Relaxed structures: Ir3Ge

In Ir3Ge, a fraction x of the Ge atoms was replaced by Sn. Every composition used one cell of 16 atoms with 4 of these sites, and the atoms and the lattice relaxed.

Ir3Ge (I4/mcm), relaxed in PBEsol (GPAW):
{"group": "I4/mcm", "cell": {"a": 5.259, "c": 8.168}, "sites": [["Ge", "4b", 0, 0.5, 0.25], ["Ir", "4a", 0, 0, 0.25], ["Ir", "8h", 0.1888, 0.3112, 0]]}

Ir12SnGe3 (P-42m), relaxed in PBEsol (GPAW):
{"group": "P-42m", "cell": {"a": 5.292, "c": 8.263}, "sites": [["Ge", "1a", 0, 0, 0], ["Ge", "1b", 0.5, 0.5, 0.5], ["Ge", "1d", 0.5, 0.5, 0], ["Ir", "2e", 0, 0.5, 0], ["Ir", "2f", 0, 0.5, 0.5], ["Ir", "4n", 0.1936, 0.1936, 0.7602], ["Ir", "4n", 0.3114, 0.3114, 0.2489], ["Sn", "1c", 0, 0, 0.5]]}

Ir6SnGe (I-42m), relaxed in r2SCAN (VASP):
{"group": "I-42m", "cell": {"a": 5.355, "c": 8.396}, "sites": [["Ge", "2a", 0, 0, 0], ["Ir", "4c", 0, 0.5, 0], ["Ir", "8i", 0.1923, 0.1923, 0.76], ["Sn", "2b", 0, 0, 0.5]]}

Ir6SnGe (I-42m), relaxed in PBEsol (GPAW):
{"group": "I-42m", "cell": {"a": 5.321, "c": 8.357}, "sites": [["Ge", "2a", 0, 0, 0], ["Ir", "4c", 0, 0.5, 0], ["Ir", "8i", 0.1934, 0.1934, 0.7593], ["Sn", "2b", 0, 0, 0.5]]}

Ir12Sn3Ge (P-42m), relaxed in PBEsol (GPAW):
{"group": "P-42m", "cell": {"a": 5.355, "c": 8.43}, "sites": [["Ge", "1a", 0, 0, 0], ["Ir", "2e", 0, 0.5, 0], ["Ir", "2f", 0, 0.5, 0.5], ["Ir", "4n", 0.194, 0.194, 0.7606], ["Ir", "4n", 0.2998, 0.2998, 0.249], ["Sn", "1b", 0.5, 0.5, 0.5], ["Sn", "1c", 0, 0, 0.5], ["Sn", "1d", 0.5, 0.5, 0]]}

Ir3Sn (P4/mmm), relaxed in r2SCAN (VASP):
{"group": "P4/mmm", "cell": {"a": 3.959, "c": 3.963}, "sites": [["Ir", "1b", 0, 0, 0.5], ["Ir", "2f", 0, 0.5, 0], ["Sn", "1d", 0.5, 0.5, 0.5]]}

Ir3Sn (P4/mmm), relaxed in PBEsol (GPAW):
{"group": "P4/mmm", "cell": {"a": 3.934, "c": 3.941}, "sites": [["Ir", "1b", 0, 0, 0.5], ["Ir", "2f", 0, 0.5, 0], ["Sn", "1d", 0.5, 0.5, 0.5]]}
